Crystal record: K2ScSbTe2S2 (P2/m)

This crystal was modelled from K2ScSbTe4 (P2/m) by replacing 50% of the Te by S in an ordered pattern.

Method
We optimised the atoms and lattice with plane-wave r2SCAN in our DFT code, keeping the symmetry. We then ran the hybrid HSE06 (our DFT code) on the result. For comparison we relaxed it with PBEsol (our DFT code).

Computing times, on virtual CPUs of a shared AMD EPYC server
Method | k-points | One run
r2SCAN (our DFT code) | 4×6×3 | 54 s on 1 CPU
PBEsol (our DFT code) | 4×6×3 | 44 s on 1 CPU
r2SCAN+rVV10 (VASP) | 4×6×3 | not given
HLE17 (VASP) | 4×6×3 | not given
HISS (our DFT code) | 2×4×2 | 64 s on 1 CPU
HSE06 (our DFT code) | 2×4×2 | 56 s on 1 CPU
One run is the wall time to compute the 8-atom cell from scratch, at fixed geometry with those k-points, plus any analysis of its bands, orbitals and charges, which differs between methods.

A machine-learned potential finds that this structure, once disturbed, distorts and gains at least 25 meV per atom. Spin-orbit coupling is left out of the properties listed below, though the crystal holds Sb and Te. The formation energy's elemental references include the S8 molecule.

Structure
The crystal is monoclinic (P2/m). Its primitive cell in JSON:
{"lattice_angstrom": [[7.259, 0.0, -0.0851], [0.0, 4.2008, 0.0], [-2.4499, 0.0, 7.8783]], "species": ["K", "K", "Sc", "Sb", "Te", "Te", "S", "S"], "fractional": [[0.0, 0.0, 0.0], [0.5, 0.5, 0.0], [0.0, 0.5, 0.5], [0.5, 0.0, 0.5], [0.2305, 0.0, 0.7139], [0.7695, 0.0, 0.2861], [0.2533, 0.5, 0.3249], [0.7467, 0.5, 0.6751]]}

Properties
Property | Method and value
Band gap (eV) | r2SCAN gives 1.14, HSE06 gives 1.41, PBEsol gives 0.91
Formation energy (eV/atom) | r2SCAN gives −1.149, PBEsol gives −0.992
Volume per atom (Å³) | r2SCAN gives 29.92, PBEsol gives 28.96
Bulk modulus (GPa) | PBEsol gives 35

In r2SCAN the gap is indirect; the valence edge is mainly Te p and S p.

Stability
At 0 K, r2SCAN finds it unstable, with imaginary vibration at the zone centre (down to 91i cm⁻¹).